Relaxed structures: Ti2Ag

A uniaxial stress strained Ti2Ag along [110]. Positive strain is tensile. The atoms and the rest of the lattice relaxed, so that the only stress is the imposed one.

Ti2Ag (I4/mmm), -1.5% uniaxial strain along [110], relaxed in LDA (our DFT code):
{"group": "Fmmm", "cell": {"a": 3.973, "b": 4.049, "c": 11.911}, "sites": [["Ag", "4a", 0, 0, 0], ["Ti", "8i", 0, 0, 0.3284]]}

Ti2Ag (I4/mmm), +1.5% uniaxial strain along [110], relaxed in LDA (our DFT code):
{"group": "Fmmm", "cell": {"a": 4.021, "b": 4.094, "c": 11.711}, "sites": [["Ag", "4a", 0, 0, 0], ["Ti", "8i", 0, 0, 0.3286]]}

Ti2Ag (I4/mmm), +3% uniaxial strain along [110], relaxed in LDA (our DFT code) (doubtful):
{"group": "Fmmm", "cell": {"a": 4.015, "b": 4.155, "c": 11.597}, "sites": [["Ag", "4a", 0, 0, 0], ["Ti", "8i", 0, 0, 0.3287]]}

Ti2Ag (I4/mmm), +3% uniaxial strain along [110], relaxed in PBEsol (VASP):
{"group": "Fmmm", "cell": {"a": 4.078, "b": 4.214, "c": 11.636}, "sites": [["Ag", "4a", 0, 0, 0], ["Ti", "8i", 0, 0, 0.3286]]}

Ti2Ag (I4/mmm), +3% uniaxial strain along [110], relaxed in r2SCAN (our DFT code):
{"group": "Fmmm", "cell": {"a": 4.124, "b": 4.267, "c": 11.716}, "sites": [["Ag", "4a", 0, 0, 0], ["Ti", "8i", 0, 0, 0.3286]]}

Ti2Ag (I4/mmm), +3% uniaxial strain along [110], other dimensions held, relaxed in LDA (our DFT code):
{"group": "Fmmm", "cell": {"a": 4.034, "b": 4.155, "c": 11.811}, "sites": [["Ag", "4a", 0, 0, 0], ["Ti", "8i", 0, 0, 0.3283]]}
